Relaxed structures: ScTaReZn

One point defect at a time was put into ScTaReZn: Zn-on-Sc antisite; Zn vacancy; Sc-on-Re antisite. The perfect cell has 32 atoms. Its lattice was held, and the atoms relaxed.

A neutral Zn-on-Sc antisite in ScTaReZn (F-43m), 32-atom cell, relaxed in PBEsol (VASP):
{"group": "F-43m", "cell": {"a": 12.78}, "sites": [["Re", "16e", 0.1246, 0.1246, 0.3754], ["Re", "16e", 0.1252, 0.1252, 0.8748], ["Sc", "4b", 0, 0, 0.5], ["Sc", "24g", 0.0003, 0.25, 0.75], ["Ta", "4c", 0.25, 0.25, 0.25], ["Ta", "4d", 0.25, 0.25, 0.75], ["Ta", "24f", 0, 0, 0.2482], ["Zn", "4a", 0, 0, 0], ["Zn", "16e", 0.12, 0.12, 0.12], ["Zn", "16e", 0.1252, 0.1252, 0.6252]]}

A neutral Zn vacancy in ScTaReZn (F-43m), 32-atom cell, relaxed in PBEsol (VASP):
{"group": "F-43m", "cell": {"a": 12.78}, "sites": [["Re", "4c", 0.25, 0.25, 0.25], ["Re", "4d", 0.25, 0.25, 0.75], ["Re", "24f", 0, 0, 0.2538], ["Sc", "16e", 0.1191, 0.1191, 0.8809], ["Sc", "16e", 0.1266, 0.1266, 0.3734], ["Ta", "16e", 0.1224, 0.1224, 0.1224], ["Ta", "16e", 0.1259, 0.1259, 0.6259], ["Zn", "4b", 0, 0, 0.5], ["Zn", "24g", 0.002, 0.25, 0.75]]}

A neutral Sc-on-Re antisite in ScTaReZn (F-43m), 32-atom cell, relaxed in PBEsol (VASP):
{"group": "F-43m", "cell": {"a": 12.78}, "sites": [["Re", "4c", 0.25, 0.25, 0.25], ["Re", "24f", 0, 0, 0.2496], ["Sc", "4d", 0.25, 0.25, 0.75], ["Sc", "16e", 0.1222, 0.1222, 0.8778], ["Sc", "16e", 0.1268, 0.1268, 0.3732], ["Ta", "16e", 0.1189, 0.1189, 0.6189], ["Ta", "16e", 0.126, 0.126, 0.126], ["Zn", "4a", 0, 0, 0], ["Zn", "4b", 0, 0, 0.5], ["Zn", "24g", 0.0043, 0.25, 0.75]]}
